Computed properties of TiTaNb2N4 (P3m1)

TiTaNb2N4 was derived from TiTaW2N4 (P3m1; itself made from WN by substitution) by replacing W by Nb.

How was it computed?
The geometry is from PBE (VASP, 520 eV cutoff) under symmetry constraints. Values from the machine-learned potential PET-MAD-S 1.6 follow a separate relaxation.

Computing times, on virtual CPUs of a shared server
Method | k-points | One run
PBE (VASP) | 13×13×3 | 3.4 min on 1 CPU
r2SCAN+rVV10 (VASP) | 13×13×3 | 6.9 min on 2 CPUs
PET-MAD-S 1.6 | n/a | under 1 s on 1 CPU
One run is the wall time to compute the 8-atom cell from scratch, at fixed geometry with those k-points, plus any analysis of its bands, orbitals and charges, which differs between methods.

A machine-learned potential finds that this structure, once disturbed, distorts and gains at least 28 meV per atom. The density of states is a broadened average over interpolated bands, and can be 20% or more from the value at the Fermi level itself.

Where are the atoms?
data_TiTaNb2N4
_symmetry_space_group_name_H-M 'P3m1'
_symmetry_Int_Tables_number 156
_cell_length_a 3.176
_cell_length_b 3.176
_cell_length_c 11.833
_cell_angle_alpha 90
_cell_angle_beta 90
_cell_angle_gamma 120
loop_
_atom_site_label
_atom_site_fract_x
_atom_site_fract_y
_atom_site_fract_z
N1 0.3333 0.6667 0.0149
N2 0.6667 0.3333 0.2686
N3 0.3333 0.6667 0.4965
N4 0.6667 0.3333 0.7586
Ti1 0.6667 0.3333 0.4359
Ta1 0.3333 0.6667 0.1821
Nb1 0.3333 0.6667 0.6691
Nb2 0.6667 0.3333 0.9243

What is known of its stability?
At 0 K, PET-MAD-S 1.6 finds no imaginary vibration in a supercell of 32 atoms.

What does the calculation predict?
Formation energy (eV/atom): PBE gives −0.929, PET-MAD-S 1.6 gives −1.107
Volume per atom (Å³): PBE gives 12.92, PET-MAD-S 1.6 gives 12.77
Bulk modulus (GPa): PET-MAD-S 1.6 gives 218
Density of states at E_F (states/eV per atom): PBE gives 0.42

It has no band gap in PBE, and the states at the Fermi level are mainly Nb d and Ti d.